Relaxed structures: CsZnBP2O8

In CsZnBP2O8, one P atom in 4 (site 2 of 2) was replaced by Ge or As. All runs used one cell of 26 atoms, in which the atoms and the lattice relaxed.

CsZnBP2O8 (P-1), relaxed in LDA (VASP):
{"group": "P-1", "cell": {"a": 7.434, "b": 7.67, "c": 7.869, "alpha": 118.0, "beta": 102.55, "gamma": 104.02}, "sites": [["B", "2i", 0.2988, 0.0716, 0.0674], ["Cs", "2i", 0.2676, 0.6604, 0.4136], ["O", "2i", 0.022, 0.8969, 0.2551], ["O", "2i", 0.0995, 0.2974, 0.4973], ["O", "2i", 0.1654, 0.9079, 0.8505], ["O", "2i", 0.1951, 0.1769, 0.1931], ["O", "2i", 0.2547, 0.5731, 0.9675], ["O", "2i", 0.3991, 0.9778, 0.1593], ["O", "2i", 0.4073, 0.19, 0.7305], ["O", "2i", 0.4544, 0.2466, 0.0847], ["P", "2i", 0.0383, 0.1073, 0.2763], ["P", "2i", 0.4456, 0.7733, 0.0752], ["Zn", "2i", 0.1981, 0.2932, 0.7411]]}

Ge substituting for P (site 2 of 2) in CsZnBP2O8 (P-1), 1 in 4, spin-polarized, relaxed in LDA (VASP):
26
Lattice="7.5262 0.2036 0.2068 -1.8085 7.3816 -0.0756 -1.7327 -4.282 6.4473" pbc="T T T"
O 4.59 3.255 0.2
B 2.025 0.278 0.488
P 1.837 5.478 0.594
O 2.81 1.537 0.673
O 0.73 0.521 1.142
O 0.917 6.605 1.146
O 5.815 0.193 1.16
O -1.886 5.531 1.533
P -0.405 -0.374 1.73
Zn 4.362 4.295 1.772
O 2.559 4.959 1.837
Cs 0.238 3.125 2.803
O -0.62 0.113 3.162
O 4.78 3.149 3.191
Cs 3.85 0.119 3.886
O 1.36 -1.735 4.783
Zn -0.366 -0.896 4.781
Ge 4.417 3.691 4.802
O 5.808 -2.005 4.869
O 3.129 2.653 5.355
O -1.658 3.053 5.484
O 3.055 -3.29 5.591
O 1.112 1.78 6.016
P 2.079 -2.184 6.061
B 1.978 2.969 6.118
O -0.709 0.126 6.344

As substituting for P (site 2 of 2) in CsZnBP2O8 (P-1), 1 in 4, relaxed in LDA (VASP):
26
Lattice="7.5085 0.1291 0.1378 -1.8764 7.4283 -0.0477 -1.7466 -4.2702 6.4257" pbc="T T T"
O 4.628 3.172 0.206
B 2.01 0.263 0.482
O 2.801 1.503 0.612
P 1.763 5.483 0.574
O 5.816 0.158 1.091
O 0.85 6.622 1.111
O 0.747 0.518 1.16
O -1.965 5.589 1.584
P -0.402 -0.363 1.749
Zn 4.263 4.281 1.693
O 2.472 4.96 1.821
Cs 0.115 3.156 2.709
O -0.642 0.135 3.168
O 4.632 3.125 3.179
Cs 3.848 0.061 3.854
O 1.369 -1.739 4.723
As 4.299 3.69 4.726
Zn -0.336 -0.88 4.767
O 5.791 -2.113 4.906
O 3.038 2.659 5.282
O 3.024 -3.337 5.505
O -1.801 3.069 5.458
P 2.077 -2.207 5.995
O 1.044 1.784 5.979
B 1.87 2.993 6.078
O -0.799 0.152 6.293
